Relaxed structures: Sn2Ge3SSe4

In Sn2Ge3SSe4, a fraction x of the Se atoms was replaced by Te. Every composition used one cell of 20 atoms with 8 of these sites, and the atoms and the lattice relaxed.

Sn2Ge3SSe4 (Cm), relaxed in PBEsol (GPAW) (doubtful: the cells may differ in a second way, such as a distortion that only some of them made, so their differences needn't come from the stated change):
{"group": "Cm", "cell": {"a": 7.007, "b": 3.997, "c": 16.626, "beta": 97.19}, "sites": [["Ge", "2a", 0.1157, 0.5, 0.8012], ["Ge", "2a", 0.2176, 0, 0.6102], ["Ge", "2a", 0.4146, 0, 0.1973], ["S", "2a", 0.1855, 0.5, 0.1007], ["Se", "2a", 0.085, 0, 0.2853], ["Se", "2a", 0.2854, 0, 0.8894], ["Se", "2a", 0.3882, 0.5, 0.6979], ["Se", "2a", 0.4904, 0, 0.5065], ["Sn", "2a", 0.0096, 0, 0.0076], ["Sn", "2a", 0.308, 0.5, 0.4038]]}

Sn2Ge3SSe4 (Cm), relaxed in optB86b-vdW (VASP) (doubtful: the cells may differ in a second way, such as a distortion that only some of them made, so their differences needn't come from the stated change):
{"group": "Cm", "cell": {"a": 7.179, "b": 4.051, "c": 16.784, "beta": 96.94}, "sites": [["Ge", "2a", 0.1205, 0.5, 0.8015], ["Ge", "2a", 0.2219, 0, 0.6093], ["Ge", "2a", 0.4202, 0, 0.1972], ["S", "2a", 0.181, 0.5, 0.1004], ["Se", "2a", 0.0821, 0, 0.2867], ["Se", "2a", 0.2822, 0, 0.891], ["Se", "2a", 0.3851, 0.5, 0.6981], ["Se", "2a", 0.487, 0, 0.5054], ["Sn", "2a", 0.0108, 0, 0.0072], ["Sn", "2a", 0.3092, 0.5, 0.4031]]}

Sn4Ge6S2TeSe7 (Pm), relaxed in optB86b-vdW (VASP):
{"group": "Pm", "cell": {"a": 7.054, "b": 4.072, "c": 17.342, "beta": 97.46}, "sites": [["Ge", "1a", 0.2085, 0, 0.6166], ["Ge", "1a", 0.3865, 0, 0.1955], ["Ge", "1a", 0.6057, 0, 0.8055], ["Ge", "1b", 0.1132, 0.5, 0.8049], ["Ge", "1b", 0.7145, 0.5, 0.6147], ["Ge", "1b", 0.9174, 0.5, 0.1955], ["S", "1a", 0.6963, 0, 0.0933], ["S", "1b", 0.1902, 0.5, 0.0918], ["Se", "1a", 0.0912, 0, 0.2795], ["Se", "1a", 0.2942, 0, 0.8863], ["Se", "1a", 0.4948, 0, 0.5017], ["Se", "1a", 0.8949, 0, 0.6956], ["Se", "1b", 0.3933, 0.5, 0.697], ["Se", "1b", 0.7911, 0.5, 0.8864], ["Se", "1b", 0.996, 0.5, 0.5108], ["Sn", "1a", 0.0013, 0, 0.0069], ["Sn", "1a", 0.8101, 0, 0.4147], ["Sn", "1b", 0.2986, 0.5, 0.4091], ["Sn", "1b", 0.5095, 0.5, 0.009], ["Te", "1b", 0.5928, 0.5, 0.2853]]}

Sn4Ge6S2Te5Se3 (Pm), relaxed in optB86b-vdW (VASP):
{"group": "Pm", "cell": {"a": 7.231, "b": 4.176, "c": 17.877, "beta": 97.72}, "sites": [["Ge", "1a", 0.2232, 0, 0.6161], ["Ge", "1a", 0.4099, 0, 0.1927], ["Ge", "1a", 0.6182, 0, 0.8081], ["Ge", "1b", 0.0873, 0.5, 0.8096], ["Ge", "1b", 0.6892, 0.5, 0.6148], ["Ge", "1b", 0.8922, 0.5, 0.1918], ["S", "1a", 0.6912, 0, 0.0957], ["S", "1b", 0.1952, 0.5, 0.0881], ["Se", "1b", 0.002, 0.5, 0.5043], ["Se", "1b", 0.3985, 0.5, 0.6939], ["Se", "1b", 0.7929, 0.5, 0.8857], ["Sn", "1a", 0.005, 0, 0.0132], ["Sn", "1a", 0.8253, 0, 0.4131], ["Sn", "1b", 0.2841, 0.5, 0.4062], ["Sn", "1b", 0.5062, 0.5, 0.0162], ["Te", "1a", 0.092, 0, 0.2766], ["Te", "1a", 0.2956, 0, 0.8926], ["Te", "1a", 0.4994, 0, 0.5022], ["Te", "1a", 0.8981, 0, 0.6967], ["Te", "1b", 0.5944, 0.5, 0.2823]]}

Sn4Ge6S2Te7Se (Pm), relaxed in optB86b-vdW (VASP):
{"group": "Pm", "cell": {"a": 7.324, "b": 4.223, "c": 17.891, "beta": 97.45}, "sites": [["Ge", "1a", 0.1938, 0, 0.6161], ["Ge", "1a", 0.4004, 0, 0.1908], ["Ge", "1a", 0.6086, 0, 0.8065], ["Ge", "1b", 0.1032, 0.5, 0.8041], ["Ge", "1b", 0.7256, 0.5, 0.619], ["Ge", "1b", 0.9052, 0.5, 0.1909], ["S", "1a", 0.6925, 0, 0.0929], ["S", "1b", 0.192, 0.5, 0.0939], ["Se", "1a", 0.895, 0, 0.6954], ["Sn", "1a", 0.0079, 0, 0.0184], ["Sn", "1a", 0.7984, 0, 0.4035], ["Sn", "1b", 0.308, 0.5, 0.4054], ["Sn", "1b", 0.5095, 0.5, 0.0181], ["Te", "1a", 0.0913, 0, 0.2777], ["Te", "1a", 0.2931, 0, 0.8897], ["Te", "1a", 0.4985, 0, 0.5072], ["Te", "1b", 0.3955, 0.5, 0.6975], ["Te", "1b", 0.5906, 0.5, 0.2766], ["Te", "1b", 0.7944, 0.5, 0.8936], ["Te", "1b", 0.9967, 0.5, 0.5024]]}

Sn2Ge3STe4 (Cm), relaxed in PBEsol (GPAW) (doubtful: the cells may differ in a second way, such as a distortion that only some of them made, so their differences needn't come from the stated change):
{"group": "Cm", "cell": {"a": 7.39, "b": 4.196, "c": 17.289, "beta": 97.13}, "sites": [["Ge", "2a", 0.1155, 0.5, 0.8063], ["Ge", "2a", 0.2164, 0, 0.6098], ["Ge", "2a", 0.419, 0, 0.1869], ["S", "2a", 0.1779, 0.5, 0.099], ["Sn", "2a", 0.0144, 0, 0.0175], ["Sn", "2a", 0.3087, 0.5, 0.3987], ["Te", "2a", 0.0847, 0, 0.2788], ["Te", "2a", 0.2858, 0, 0.8974], ["Te", "2a", 0.3876, 0.5, 0.7009], ["Te", "2a", 0.49, 0, 0.5046]]}

Sn2Ge3STe4 (Cm), relaxed in optB86b-vdW (VASP) (doubtful: the cells may differ in a second way, such as a distortion that only some of them made, so their differences needn't come from the stated change):
{"group": "Cm", "cell": {"a": 7.567, "b": 4.255, "c": 17.501, "beta": 96.88}, "sites": [["Ge", "2a", 0.1189, 0.5, 0.8065], ["Ge", "2a", 0.2195, 0, 0.6091], ["Ge", "2a", 0.4241, 0, 0.187], ["S", "2a", 0.1736, 0.5, 0.0987], ["Sn", "2a", 0.0155, 0, 0.0171], ["Sn", "2a", 0.3097, 0.5, 0.3983], ["Te", "2a", 0.0825, 0, 0.2802], ["Te", "2a", 0.2835, 0, 0.8985], ["Te", "2a", 0.3853, 0.5, 0.7009], ["Te", "2a", 0.4874, 0, 0.5036]]}
